Relaxed structures: Sc8B15C

A second C atom was put on B sites at different distances from the first, in C-doped ScB2. All runs used one cell of 24 atoms, in which the atoms and the lattice relaxed.

Sc8B15C (P-6m2), relaxed in r2SCAN (our DFT code):
{"group": "P-6m2", "cell": {"a": 6.232, "c": 7.061}, "sites": [["B", "1b", 0, 0, 0.5], ["B", "1e", "2/3", "1/3", 0], ["B", "1f", "2/3", "1/3", 0.5], ["B", "3j", 0.164, 0.328, 0], ["B", "3j", 0.5016, 0.0032, 0], ["B", "3k", 0.1666, 0.3331, 0.5], ["B", "3k", 0.5005, 0.0011, 0.5], ["C", "1a", 0, 0, 0], ["Sc", "2h", "1/3", "2/3", 0.2514], ["Sc", "6n", 0.3316, 0.1658, 0.2509]]}

Sc8B15C (P-6m2), relaxed in PBEsol (our DFT code):
{"group": "P-6m2", "cell": {"a": 6.2, "c": 6.976}, "sites": [["B", "1b", 0, 0, 0.5], ["B", "1e", "2/3", "1/3", 0], ["B", "1f", "2/3", "1/3", 0.5], ["B", "3j", 0.1634, 0.3268, 0], ["B", "3j", 0.5014, 0.0027, 0], ["B", "3k", 0.1666, 0.3332, 0.5], ["B", "3k", 0.5005, 0.001, 0.5], ["C", "1a", 0, 0, 0], ["Sc", "2h", "1/3", "2/3", 0.2511], ["Sc", "6n", 0.3316, 0.1658, 0.2507]]}

Sc8B15C (P-6m2), relaxed in optB88-vdW (Quantum ESPRESSO):
{"group": "P-6m2", "cell": {"a": 6.234, "c": 7.067}, "sites": [["B", "1b", 0, 0, 0.5], ["B", "1e", "2/3", "1/3", 0], ["B", "1f", "2/3", "1/3", 0.5], ["B", "3j", 0.1641, 0.3282, 0], ["B", "3j", 0.5015, 0.003, 0], ["B", "3k", 0.1666, 0.3332, 0.5], ["B", "3k", 0.5005, 0.001, 0.5], ["C", "1a", 0, 0, 0], ["Sc", "2h", "1/3", "2/3", 0.2513], ["Sc", "6n", 0.3316, 0.1658, 0.2508]]}

Sc8B15C (P-6m2), relaxed in MS-B86bl (VASP):
{"group": "P-6m2", "cell": {"a": 6.255, "c": 7.107}, "sites": [["B", "1b", 0, 0, 0.5], ["B", "1e", "2/3", "1/3", 0], ["B", "1f", "2/3", "1/3", 0.5], ["B", "3j", 0.1643, 0.3285, 0], ["B", "3j", 0.5016, 0.0032, 0], ["B", "3k", 0.1666, 0.3331, 0.5], ["B", "3k", 0.5006, 0.0011, 0.5], ["C", "1a", 0, 0, 0], ["Sc", "2h", "1/3", "2/3", 0.2516], ["Sc", "6n", 0.3314, 0.1657, 0.2508]]}

Sc4B7C (Cmmm), close pair, relaxed in r2SCAN (our DFT code):
{"group": "Cmmm", "cell": {"a": 6.166, "b": 10.949, "c": 7.007}, "sites": [["B", "4i", 0, 0.0819, 0], ["B", "4i", 0, 0.4168, 0], ["B", "4j", 0, 0.0815, 0.5], ["B", "8p", 0.2496, 0.1652, 0], ["B", "8q", 0.2431, 0.3319, 0.5], ["C", "4j", 0, 0.3907, 0.5], ["Sc", "8n", 0, 0.2496, 0.2466], ["Sc", "8o", 0.2424, 0.5, 0.2551]]}

Sc4B7C (Cmmm), close pair, relaxed in PBEsol (our DFT code):
{"group": "Cmmm", "cell": {"a": 6.136, "b": 10.84, "c": 6.936}, "sites": [["B", "4i", 0, 0.4182, 0], ["B", "4j", 0, 0.0832, 0.5], ["B", "4j", 0, 0.4178, 0.5], ["B", "8p", 0.2442, 0.1672, 0], ["B", "8q", 0.2495, 0.3343, 0.5], ["C", "4i", 0, 0.1047, 0], ["Sc", "8n", 0, 0.25, 0.2529], ["Sc", "8o", 0.2431, 0, 0.246]]}

Sc4B7C (Cmmm), close pair, relaxed in MS-B86bl (VASP):
{"group": "Cmmm", "cell": {"a": 6.188, "b": 10.963, "c": 7.064}, "sites": [["B", "4i", 0, 0.082, 0], ["B", "4i", 0, 0.4168, 0], ["B", "4j", 0, 0.0818, 0.5], ["B", "8p", 0.2495, 0.1654, 0], ["B", "8q", 0.2446, 0.3319, 0.5], ["C", "4j", 0, 0.3928, 0.5], ["Sc", "8n", 0, 0.2498, 0.2465], ["Sc", "8o", 0.2425, 0.5, 0.2546]]}

Sc4B7C (Pmm2), middle pair, relaxed in r2SCAN (our DFT code):
{"group": "Pmm2", "cell": {"a": 3.089, "b": 7.075, "c": 5.35}, "sites": [["B", "1a", 0, 0, 0.3333], ["B", "1a", 0, 0, 0.6676], ["B", "1b", 0, 0.5, 0.3291], ["B", "1b", 0, 0.5, 0.6704], ["B", "1c", 0.5, 0, 0.1656], ["B", "1c", 0.5, 0, 0.8333], ["B", "1d", 0.5, 0.5, 0.8392], ["C", "1d", 0.5, 0.5, 0.1618], ["Sc", "2g", 0, 0.2482, 0.0021], ["Sc", "2h", 0.5, 0.2481, 0.4976]]}

Sc4B7C (Pmm2), middle pair, relaxed in PBEsol (our DFT code):
{"group": "Pmm2", "cell": {"a": 3.073, "b": 6.993, "c": 5.322}, "sites": [["B", "1a", 0, 0, 0.1599], ["B", "1b", 0, 0.5, 0.1667], ["B", "1b", 0, 0.5, 0.8343], ["B", "1c", 0.5, 0, 0.3302], ["B", "1c", 0.5, 0, 0.6718], ["B", "1d", 0.5, 0.5, 0.3324], ["B", "1d", 0.5, 0.5, 0.6666], ["C", "1a", 0, 0, 0.8376], ["Sc", "2g", 0, 0.2515, 0.5023], ["Sc", "2h", 0.5, 0.2515, 0.9979]]}

Sc4B7C (Pmm2), middle pair, relaxed in MS-B86bl (VASP):
{"group": "Pmm2", "cell": {"a": 3.1, "b": 7.128, "c": 5.369}, "sites": [["B", "1a", 0, 0, 0.1657], ["B", "1a", 0, 0, 0.8333], ["B", "1b", 0, 0.5, 0.8388], ["B", "1c", 0.5, 0, 0.3333], ["B", "1c", 0.5, 0, 0.6677], ["B", "1d", 0.5, 0.5, 0.3294], ["B", "1d", 0.5, 0.5, 0.6705], ["C", "1b", 0, 0.5, 0.1618], ["Sc", "2g", 0, 0.2481, 0.4977], ["Sc", "2h", 0.5, 0.2484, 0.0021]]}

Sc4B7C (P6/mmm), far pair, relaxed in r2SCAN (our DFT code):
{"group": "P6/mmm", "cell": {"a": 6.176, "c": 7.085}, "sites": [["B", "2d", "1/3", "2/3", 0.5], ["B", "6l", 0.1719, 0.3439, 0], ["B", "6m", 0.1672, 0.3343, 0.5], ["C", "2c", "1/3", "2/3", 0], ["Sc", "2e", 0, 0, 0.2524], ["Sc", "6i", 0, 0.5, 0.2524]]}

Sc4B7C (P6/mmm), far pair, relaxed in PBEsol (our DFT code):
{"group": "P6/mmm", "cell": {"a": 6.144, "c": 7.004}, "sites": [["B", "2d", "1/3", "2/3", 0.5], ["B", "6l", 0.172, 0.344, 0], ["B", "6m", 0.1671, 0.3342, 0.5], ["C", "2c", "1/3", "2/3", 0], ["Sc", "2e", 0, 0, 0.2519], ["Sc", "6i", 0, 0.5, 0.252]]}

Sc4B7C (P6/mmm), far pair, relaxed in optB88-vdW (Quantum ESPRESSO):
{"group": "P6/mmm", "cell": {"a": 6.178, "c": 7.096}, "sites": [["B", "2d", "1/3", "2/3", 0.5], ["B", "6l", 0.1717, 0.3433, 0], ["B", "6m", 0.1671, 0.3342, 0.5], ["C", "2c", "1/3", "2/3", 0], ["Sc", "2e", 0, 0, 0.2524], ["Sc", "6i", 0, 0.5, 0.2522]]}

Sc4B7C (P6/mmm), far pair, relaxed in MS-B86bl (VASP):
{"group": "P6/mmm", "cell": {"a": 6.197, "c": 7.141}, "sites": [["B", "2d", "1/3", "2/3", 0.5], ["B", "6l", 0.1718, 0.3435, 0], ["B", "6m", 0.1672, 0.3343, 0.5], ["C", "2c", "1/3", "2/3", 0], ["Sc", "2e", 0, 0, 0.2525], ["Sc", "6i", 0, 0.5, 0.2523]]}
